Relaxed structures: CdCN2

Superlattices of CdCN2 and HgCN2 were built with (0001) interfaces. Each has n planes of Cd and then n of Hg, and n was varied. Each stands free: its atoms and lattice relaxed, so the two kinds of layer share one in-plane lattice. The two pure crystals are given unstrained, in the same structure.

CdCN2 (R-3m), relaxed in HSE06 (our DFT code):
{"group": "R-3m", "cell": {"a": 3.57, "c": 14.494}, "sites": [["C", "3b", 0, 0, 0.5], ["Cd", "3a", 0, 0, 0], ["N", "6c", 0, 0, 0.4156]]}

CdCN2 (R-3m), relaxed in LDA (VASP):
{"group": "R-3m", "cell": {"a": 3.478, "c": 14.475}, "sites": [["C", "3b", 0, 0, 0.5], ["Cd", "3a", 0, 0, 0], ["N", "6c", 0, 0, 0.4151]]}

CdHgC2N4 (R-3m), 1 + 1 superlattice, unstable to distortion according to a learned potential, relaxed in PBEsol (our DFT code):
{"group": "R-3m", "cell": {"a": 3.582, "c": 29.011}, "sites": [["C", "6c", 0, 0, 0.2491], ["Cd", "3b", 0, 0, 0.5], ["Hg", "3a", 0, 0, 0], ["N", "6c", 0, 0, 0.2065], ["N", "6c", 0, 0, 0.2917]]}

CdHgC2N4 (R-3m), 1 + 1 superlattice, unstable to distortion according to a learned potential, relaxed in r2SCAN (our DFT code):
{"group": "R-3m", "cell": {"a": 3.603, "c": 29.139}, "sites": [["C", "6c", 0, 0, 0.249], ["Cd", "3b", 0, 0, 0.5], ["Hg", "3a", 0, 0, 0], ["N", "6c", 0, 0, 0.2068], ["N", "6c", 0, 0, 0.2912]]}

CdHgC2N4 (R-3m), 1 + 1 superlattice, unstable to distortion according to a learned potential, relaxed in LDA (VASP):
{"group": "R-3m", "cell": {"a": 3.533, "c": 28.97}, "sites": [["C", "6c", 0, 0, 0.249], ["Cd", "3b", 0, 0, 0.5], ["Hg", "3a", 0, 0, 0], ["N", "6c", 0, 0, 0.2065], ["N", "6c", 0, 0, 0.2915]]}

CdHgC2N4 (R-3m), 2 + 2 superlattice, unstable to distortion according to a learned potential, relaxed in HSE06 (our DFT code):
{"group": "R-3m", "cell": {"a": 3.622, "c": 58.001}, "sites": [["C", "3a", 0, 0, 0], ["C", "3b", 0, 0, 0.5], ["C", "6c", 0, 0, 0.2492], ["Cd", "6c", 0, 0, 0.1254], ["Hg", "6c", 0, 0, 0.3754], ["N", "6c", 0, 0, 0.0211], ["N", "6c", 0, 0, 0.2281], ["N", "6c", 0, 0, 0.2703], ["N", "6c", 0, 0, 0.4789]]}

CdHgC2N4 (R-3m), 2 + 2 superlattice, unstable to distortion according to a learned potential, relaxed in PBEsol (our DFT code):
{"group": "R-3m", "cell": {"a": 3.581, "c": 58.037}, "sites": [["C", "3a", 0, 0, 0], ["C", "3b", 0, 0, 0.5], ["C", "6c", 0, 0, 0.2509], ["Cd", "6c", 0, 0, 0.3746], ["Hg", "6c", 0, 0, 0.1246], ["N", "6c", 0, 0, 0.0213], ["N", "6c", 0, 0, 0.2296], ["N", "6c", 0, 0, 0.2722], ["N", "6c", 0, 0, 0.4787]]}

CdHgC2N4 (R-3m), 2 + 2 superlattice, unstable to distortion according to a learned potential, relaxed in r2SCAN (our DFT code):
{"group": "R-3m", "cell": {"a": 3.603, "c": 58.288}, "sites": [["C", "3a", 0, 0, 0], ["C", "3b", 0, 0, 0.5], ["C", "6c", 0, 0, 0.2491], ["Cd", "6c", 0, 0, 0.1255], ["Hg", "6c", 0, 0, 0.3755], ["N", "6c", 0, 0, 0.0211], ["N", "6c", 0, 0, 0.228], ["N", "6c", 0, 0, 0.2701], ["N", "6c", 0, 0, 0.4789]]}

CdHgC2N4 (P-3m1), 3 + 3 superlattice, unstable to distortion according to a learned potential, relaxed in PBEsol (our DFT code):
{"group": "P-3m1", "cell": {"a": 3.581, "c": 29.02}, "sites": [["C", "2c", 0, 0, 0.2526], ["C", "2d", "1/3", "2/3", 0.4175], ["C", "2d", "1/3", "2/3", 0.9158], ["Cd", "1b", 0, 0, 0.5], ["Cd", "2d", "1/3", "2/3", 0.665], ["Hg", "1a", 0, 0, 0], ["Hg", "2d", "1/3", "2/3", 0.1684], ["N", "2c", 0, 0, 0.21], ["N", "2c", 0, 0, 0.2952], ["N", "2d", "1/3", "2/3", 0.3749], ["N", "2d", "1/3", "2/3", 0.46], ["N", "2d", "1/3", "2/3", 0.8733], ["N", "2d", "1/3", "2/3", 0.9584]]}

CdHgC2N4 (P-3m1), 3 + 3 superlattice, unstable to distortion according to a learned potential, relaxed in r2SCAN (our DFT code):
{"group": "P-3m1", "cell": {"a": 3.602, "c": 29.146}, "sites": [["C", "2c", 0, 0, 0.2528], ["C", "2d", "1/3", "2/3", 0.0842], ["C", "2d", "1/3", "2/3", 0.5824], ["Cd", "1b", 0, 0, 0.5], ["Cd", "2d", "1/3", "2/3", 0.3352], ["Hg", "1a", 0, 0, 0], ["Hg", "2d", "1/3", "2/3", 0.8315], ["N", "2c", 0, 0, 0.2107], ["N", "2c", 0, 0, 0.295], ["N", "2d", "1/3", "2/3", 0.0421], ["N", "2d", "1/3", "2/3", 0.1264], ["N", "2d", "1/3", "2/3", 0.5403], ["N", "2d", "1/3", "2/3", 0.6246]]}

HgCN2 (R-3m), unstable to distortion according to a learned potential, relaxed in r2SCAN (our DFT code):
{"group": "R-3m", "cell": {"a": 3.664, "c": 14.551}, "sites": [["C", "3b", 0, 0, 0.5], ["Hg", "3a", 0, 0, 0], ["N", "6c", 0, 0, 0.4155]]}

HgCN2 (R-3m), unstable to distortion according to a learned potential, relaxed in LDA (VASP):
{"group": "R-3m", "cell": {"a": 3.59, "c": 14.46}, "sites": [["C", "3b", 0, 0, 0.5], ["Hg", "3a", 0, 0, 0], ["N", "6c", 0, 0, 0.4148]]}
